Orthorhombic FeRuCoNi from first principles

This crystal was built from Ru2CoNi (Pmmm; itself made from NiFe by substitution) by replacing 50% of the Ru by Fe in an ordered pattern.

Method
Our DFT code relaxed the cell in PBEsol, with our DFT code's soft PAW datasets, plane waves to 420 eV, Gaussian smearing of 0.1 eV. That geometry also served for the hybrid HSE06 (our DFT code) and the hybrid HISS (our DFT code). A copy was also relaxed with the machine-learned potential PET-OMat-S.

Computing times, on virtual CPUs of a shared AMD EPYC server
Method | k-points | One run
PBEsol (our DFT code) | 9×9×9 | 2.4 min on 1 CPU
HSE06 (our DFT code) | 7×7×7 | 96 s on 12 CPUs
HISS (our DFT code) | 7×7×7 | 1.8 min on 12 CPUs
RPA@PBEsol (VASP) | n/a | not given
PET-OMat-S | n/a | under 1 s on 1 CPU
PBEsol+DMFT (w2dynamics) | 8×8×8 | not given
One run is the wall time to compute the 8-atom cell from scratch, at fixed geometry with those k-points, plus any analysis of its bands, orbitals and charges, which differs between methods. The RPA's time for a cell covers about twenty starts of its program, on the primitive cell and several k-meshes, which count as one run. DMFT's k-points and times are for primitive cells, which can have fewer atoms, and one run covers its bands and all the iterations of its loop.

HSE06 tends to make a metal's bands too wide and its moments too large, so a GGA is often nearer to measurement. HISS tends to make a metal's bands too wide and its moments too large, so a GGA is often nearer to measurement. HISS is a doubly range-separated hybrid on PBE, with exact exchange only at middle range. The density of states is a broadened average over interpolated bands, and can be 20% or more from the value at the Fermi level itself. Bulk FeRuCoNi was computed with parallel spins. At its relaxed geometry under PBEsol, the lower of two antiparallel starts ends within 15 meV per magnetic atom, so the true order is left open.

Structure
The crystal is orthorhombic, Fmmm (No. 69), with a = 4.987 Å, b = 7.189 Å, c = 10.012 Å. Its sites are Co 8f (1/4, 1/4, 1/4); Ni 8e (1/4, 1/4, 0); Fe 8i (0, 0, 0.1249); Ru 8i (0, 0, 0.3717).

Properties
Property | Method and value
Formation energy (eV/atom) | PBEsol gives 0.084, PET-OMat-S gives 0.089
Spin moment per atom (μB) | PBEsol gives 0.81, HSE06 gives 1.79, HISS gives 1.89
Volume per atom (Å³) | PBEsol gives 11.22, PET-OMat-S gives 11.68
Bulk modulus (GPa) | PET-OMat-S gives 140
Density of states within 0.4 eV of E_F (states/eV per atom) | PBEsol gives 1.27, HSE06 gives 0.43, HISS gives 0.32

It has no band gap in PBEsol, and the states at the Fermi level are mainly Co d, Ru d and Fe d. It has none in HSE06 or HISS either. r2SCAN in our DFT code has no result, as it relaxes the crystal to another structure. Dynamical mean-field theory (PBEsol+DMFT in w2dynamics; U = 7.3 eV and J = 0.88 eV on Co d; U = 6.6 eV and J = 0.82 eV on Fe d; U = 8.5 eV and J = 0.93 eV on Ni d; U = 4.7 eV and J = 0.62 eV on Ru d) describes the paramagnet at 600 K. Such results depend on U and J. The paramagnet is a bad metal, in which d electrons of Fe scatter too strongly to form quasiparticles, so it has no mass enhancement. It has unscreened d moments of up to 1.9 μB.

Stability
At 0 K, PET-OMat-S finds no imaginary vibration in a supercell of 64 atoms. In PBEsol it is unstable against its elements. The RPA's numerical error is about 5 meV per atom in a crystal with a clear gap and 15 in one without (40 in a magnetic metal), or at times three times that, so it doesn't resolve smaller differences. Its formation energies count from magnetic elements whose own energies can be 0.1 to 0.2 eV per atom off. In RPA@PBEsol (VASP), at the PBEsol geometry and so with some strain energy, this crystal's formation energy from the elements is 0.102 eV/atom, and its energy of mixing from Ru2CoNi and Fe2CoNi in the Pmmm structure is 12.9 meV/atom.